Relaxed structures: Ti5NbC3N3

A uniaxial stress strained Ti5NbC3N3 along [100]. Positive strain is tensile. Indices refer to the conventional cell of the ordered crystal (Cm). The atoms and the rest of the lattice relaxed, so that the only stress is the imposed one.

Ti5NbC3N3 (Cm), -0.8% uniaxial strain along [100], relaxed in r2SCAN (VASP):
{"group": "Cm", "cell": {"a": 10.047, "b": 3.055, "c": 8.644, "beta": 115.07}, "sites": [["C", "2a", 0.0028, 0, 0.7539], ["C", "2a", 0.1676, 0.5, 0.5871], ["C", "2a", 0.3348, 0, 0.4161], ["N", "2a", 0.166, 0.5, 0.0796], ["N", "2a", 0.3367, 0, 0.9209], ["N", "2a", 0.492, 0.5, 0.2424], ["Nb", "2a", 0.1669, 0.5, 0.3405], ["Ti", "2a", 0.0005, 0, 0.9917], ["Ti", "2a", 0.1683, 0.5, 0.8294], ["Ti", "2a", 0.3315, 0, 0.1678], ["Ti", "2a", 0.3347, 0, 0.6677], ["Ti", "2a", 0.4983, 0.5, 0.503]]}

Ti5NbC3N3 (Cm), -0.8% uniaxial strain along [100], relaxed in PBEsol (VASP):
{"group": "Cm", "cell": {"a": 9.968, "b": 3.032, "c": 8.572, "beta": 115.1}, "sites": [["C", "2a", 0.0024, 0, 0.7532], ["C", "2a", 0.1676, 0.5, 0.5872], ["C", "2a", 0.3354, 0, 0.4168], ["N", "2a", 0.1659, 0.5, 0.0795], ["N", "2a", 0.3363, 0, 0.9203], ["N", "2a", 0.4922, 0.5, 0.243], ["Nb", "2a", 0.1664, 0.5, 0.3385], ["Ti", "2a", 0.0003, 0, 0.9928], ["Ti", "2a", 0.1684, 0.5, 0.8308], ["Ti", "2a", 0.3313, 0, 0.1669], ["Ti", "2a", 0.3347, 0, 0.6683], ["Ti", "2a", 0.499, 0.5, 0.5026]]}

Ti5NbC3N3 (Cm), -1.6% uniaxial strain along [100], relaxed in r2SCAN (VASP):
{"group": "Cm", "cell": {"a": 9.966, "b": 3.061, "c": 8.641, "beta": 114.83}, "sites": [["C", "2a", 0.0028, 0, 0.7539], ["C", "2a", 0.1676, 0.5, 0.5872], ["C", "2a", 0.3348, 0, 0.4161], ["N", "2a", 0.1659, 0.5, 0.0796], ["N", "2a", 0.3367, 0, 0.9209], ["N", "2a", 0.492, 0.5, 0.2422], ["Nb", "2a", 0.1667, 0.5, 0.3405], ["Ti", "2a", 0.0005, 0, 0.9916], ["Ti", "2a", 0.1684, 0.5, 0.8294], ["Ti", "2a", 0.3315, 0, 0.1678], ["Ti", "2a", 0.3347, 0, 0.6676], ["Ti", "2a", 0.4984, 0.5, 0.5031]]}

Ti5NbC3N3 (Cm), -1.6% uniaxial strain along [100], relaxed in PBEsol (VASP):
{"group": "Cm", "cell": {"a": 9.888, "b": 3.038, "c": 8.569, "beta": 114.85}, "sites": [["C", "2a", 0.0025, 0, 0.7533], ["C", "2a", 0.1677, 0.5, 0.5873], ["C", "2a", 0.3354, 0, 0.4168], ["N", "2a", 0.1658, 0.5, 0.0795], ["N", "2a", 0.3363, 0, 0.9203], ["N", "2a", 0.4922, 0.5, 0.2429], ["Nb", "2a", 0.1662, 0.5, 0.3385], ["Ti", "2a", 0.0003, 0, 0.9928], ["Ti", "2a", 0.1685, 0.5, 0.8309], ["Ti", "2a", 0.3313, 0, 0.1668], ["Ti", "2a", 0.3347, 0, 0.6682], ["Ti", "2a", 0.4991, 0.5, 0.5028]]}

Ti5NbC3N3 (Cm), -2.4% uniaxial strain along [100], relaxed in r2SCAN (VASP):
{"group": "Cm", "cell": {"a": 9.885, "b": 3.068, "c": 8.638, "beta": 114.58}, "sites": [["C", "2a", 0.0028, 0, 0.754], ["C", "2a", 0.1677, 0.5, 0.5874], ["C", "2a", 0.3348, 0, 0.4161], ["N", "2a", 0.1658, 0.5, 0.0795], ["N", "2a", 0.3367, 0, 0.9209], ["N", "2a", 0.4919, 0.5, 0.242], ["Nb", "2a", 0.1665, 0.5, 0.3405], ["Ti", "2a", 0.0004, 0, 0.9916], ["Ti", "2a", 0.1686, 0.5, 0.8295], ["Ti", "2a", 0.3315, 0, 0.1677], ["Ti", "2a", 0.3347, 0, 0.6675], ["Ti", "2a", 0.4986, 0.5, 0.5033]]}

Ti5NbC3N3 (Cm), -2.4% uniaxial strain along [100], relaxed in PBEsol (VASP):
{"group": "Cm", "cell": {"a": 9.807, "b": 3.046, "c": 8.567, "beta": 114.59}, "sites": [["C", "2a", 0.0025, 0, 0.7533], ["C", "2a", 0.1677, 0.5, 0.5874], ["C", "2a", 0.3354, 0, 0.4168], ["N", "2a", 0.1657, 0.5, 0.0794], ["N", "2a", 0.3363, 0, 0.9202], ["N", "2a", 0.4921, 0.5, 0.2428], ["Nb", "2a", 0.166, 0.5, 0.3384], ["Ti", "2a", 0.0002, 0, 0.9929], ["Ti", "2a", 0.1686, 0.5, 0.8309], ["Ti", "2a", 0.3313, 0, 0.1666], ["Ti", "2a", 0.3348, 0, 0.6682], ["Ti", "2a", 0.4992, 0.5, 0.5029]]}

Ti5NbC3N3 (Cm), -2.4% uniaxial strain along [100], other dimensions held, relaxed in r2SCAN (VASP):
{"group": "Cm", "cell": {"a": 9.885, "b": 3.049, "c": 8.609, "beta": 114.77}, "sites": [["C", "2a", 0.0028, 0, 0.7539], ["C", "2a", 0.1677, 0.5, 0.5874], ["C", "2a", 0.3351, 0, 0.4163], ["N", "2a", 0.1658, 0.5, 0.0795], ["N", "2a", 0.3366, 0, 0.9209], ["N", "2a", 0.4917, 0.5, 0.2419], ["Nb", "2a", 0.1665, 0.5, 0.3402], ["Ti", "2a", 0.0004, 0, 0.9918], ["Ti", "2a", 0.1686, 0.5, 0.8296], ["Ti", "2a", 0.3313, 0, 0.1676], ["Ti", "2a", 0.3348, 0, 0.6676], ["Ti", "2a", 0.4987, 0.5, 0.5032]]}

Ti5NbC3N3 (Cm), -2.4% uniaxial strain along [100], other dimensions held, relaxed in PBEsol (VASP):
{"group": "Cm", "cell": {"a": 9.807, "b": 3.025, "c": 8.538, "beta": 114.8}, "sites": [["C", "2a", 0.0025, 0, 0.7533], ["C", "2a", 0.1678, 0.5, 0.5875], ["C", "2a", 0.3357, 0, 0.417], ["N", "2a", 0.1657, 0.5, 0.0793], ["N", "2a", 0.3362, 0, 0.9202], ["N", "2a", 0.4919, 0.5, 0.2427], ["Nb", "2a", 0.166, 0.5, 0.3382], ["Ti", "2a", 0.0002, 0, 0.9931], ["Ti", "2a", 0.1687, 0.5, 0.8311], ["Ti", "2a", 0.3311, 0, 0.1666], ["Ti", "2a", 0.3348, 0, 0.6682], ["Ti", "2a", 0.4994, 0.5, 0.5028]]}
